Relaxed structures: AgInSe2

In AgInSe2, one Se atom in 18 (next to 3 Ag and 1 In) was replaced by P, Cl or Te. All runs used one cell of 36 atoms, in which the atoms and the lattice relaxed.

P substituting for Se (next to 3 Ag and 1 In) in AgInSe2 (P3m1), 1 in 18, relaxed in r2SCAN (VASP):
{"group": "R3m", "cell": {"a": 12.878, "c": 21.146}, "sites": [["Ag", "9b", 0.1049, 0.2099, 0.3185], ["Ag", "9b", 0.1097, 0.5548, 0.6591], ["Ag", "9b", 0.1109, 0.2218, 0.6601], ["In", "3a", 0, 0, 0.1843], ["In", "3a", 0, 0, 0.5065], ["In", "3a", 0, 0, 0.8431], ["In", "18c", 0.0021, 0.3342, 0.1752], ["P", "3a", 0, 0, 0.3003], ["Se", "3a", 0, 0, 0.626], ["Se", "3a", 0, 0, 0.9623], ["Se", "9b", 0.1101, 0.555, 0.1218], ["Se", "9b", 0.1108, 0.2216, 0.1231], ["Se", "9b", 0.1108, 0.5554, 0.4574], ["Se", "18c", 0.0003, 0.3353, 0.9615]]}

P substituting for Se (next to 3 Ag and 1 In) in AgInSe2 (P3m1), 1 in 18, relaxed in PBEsol (VASP):
{"group": "R3m", "cell": {"a": 12.785, "c": 20.825}, "sites": [["Ag", "9b", 0.1054, 0.2109, 0.3196], ["Ag", "9b", 0.1099, 0.555, 0.6584], ["Ag", "9b", 0.111, 0.222, 0.659], ["In", "3a", 0, 0, 0.1849], ["In", "3a", 0, 0, 0.5061], ["In", "3a", 0, 0, 0.8425], ["In", "18c", 0.002, 0.3338, 0.1748], ["P", "3a", 0, 0, 0.303], ["Se", "3a", 0, 0, 0.628], ["Se", "3a", 0, 0, 0.9641], ["Se", "9b", 0.1101, 0.555, 0.1202], ["Se", "9b", 0.1102, 0.2205, 0.1217], ["Se", "9b", 0.1107, 0.5553, 0.4556], ["Se", "18c", 0.0007, 0.3355, 0.9635]]}

Cl substituting for Se (next to 3 Ag and 1 In) in AgInSe2 (P3m1), 1 in 18, relaxed in r2SCAN (VASP):
{"group": "R3m", "cell": {"a": 12.996, "c": 21.134}, "sites": [["Ag", "9b", 0.0964, 0.5482, 0.9982], ["Ag", "9b", 0.1077, 0.5538, 0.3226], ["Ag", "9b", 0.1086, 0.2172, 0.9957], ["Cl", "3a", 0, 0, 0.282], ["In", "3a", 0, 0, 0.1647], ["In", "3a", 0, 0, 0.5119], ["In", "3a", 0, 0, 0.8392], ["In", "18c", 0.0005, 0.3309, 0.8418], ["Se", "3a", 0, 0, 0.6305], ["Se", "3a", 0, 0, 0.9582], ["Se", "9b", 0.109, 0.5545, 0.791], ["Se", "9b", 0.1103, 0.2206, 0.4581], ["Se", "9b", 0.1111, 0.5556, 0.4546], ["Se", "18c", 0, 0.3374, 0.6274]]}

Cl substituting for Se (next to 3 Ag and 1 In) in AgInSe2 (P3m1), 1 in 18, relaxed in PBEsol (VASP):
{"group": "R3m", "cell": {"a": 12.912, "c": 20.785}, "sites": [["Ag", "9b", 0.0988, 0.5494, 0.9959], ["Ag", "9b", 0.1089, 0.5544, 0.3228], ["Ag", "9b", 0.1092, 0.2185, 0.9944], ["Cl", "3a", 0, 0, 0.2855], ["In", "3a", 0, 0, 0.1653], ["In", "3a", 0, 0, 0.5114], ["In", "3a", 0, 0, 0.84], ["In", "18c", 0.0027, 0.3359, 0.5083], ["Se", "3a", 0, 0, 0.6325], ["Se", "3a", 0, 0, 0.9615], ["Se", "9b", 0.1084, 0.5542, 0.7898], ["Se", "9b", 0.1101, 0.2203, 0.4562], ["Se", "9b", 0.1109, 0.2219, 0.7868], ["Se", "18c", 0.0007, 0.3368, 0.6297]]}

Te substituting for Se (next to 3 Ag and 1 In) in AgInSe2 (P3m1), 1 in 18, relaxed in r2SCAN (VASP):
{"group": "R3m", "cell": {"a": 12.999, "c": 21.189}, "sites": [["Ag", "9b", 0.0987, 0.5494, 0.9928], ["Ag", "9b", 0.11, 0.22, 0.6599], ["Ag", "9b", 0.1111, 0.5555, 0.658], ["In", "3a", 0, 0, 0.1716], ["In", "3a", 0, 0, 0.5077], ["In", "3a", 0, 0, 0.8422], ["In", "18c", 0.0001, 0.3336, 0.8416], ["Se", "3a", 0, 0, 0.6268], ["Se", "3a", 0, 0, 0.9613], ["Se", "9b", 0.1092, 0.5546, 0.7887], ["Se", "9b", 0.1099, 0.555, 0.1237], ["Se", "9b", 0.111, 0.2221, 0.7902], ["Se", "18c", 0.0035, 0.3344, 0.6273], ["Te", "3a", 0, 0, 0.2995]]}

Te substituting for Se (next to 3 Ag and 1 In) in AgInSe2 (P3m1), 1 in 18, relaxed in PBEsol (VASP):
{"group": "R3m", "cell": {"a": 12.915, "c": 20.853}, "sites": [["Ag", "9b", 0.0993, 0.5496, 0.9928], ["Ag", "9b", 0.1102, 0.2205, 0.6588], ["Ag", "9b", 0.111, 0.2221, 0.9904], ["In", "3a", 0, 0, 0.171], ["In", "3a", 0, 0, 0.5077], ["In", "3a", 0, 0, 0.8417], ["In", "18c", 0.0004, 0.3337, 0.8414], ["Se", "3a", 0, 0, 0.6294], ["Se", "3a", 0, 0, 0.9633], ["Se", "9b", 0.1092, 0.5546, 0.7872], ["Se", "9b", 0.1098, 0.5549, 0.1226], ["Se", "9b", 0.1111, 0.2222, 0.7887], ["Se", "18c", 0.0031, 0.3343, 0.6296], ["Te", "3a", 0, 0, 0.3012]]}
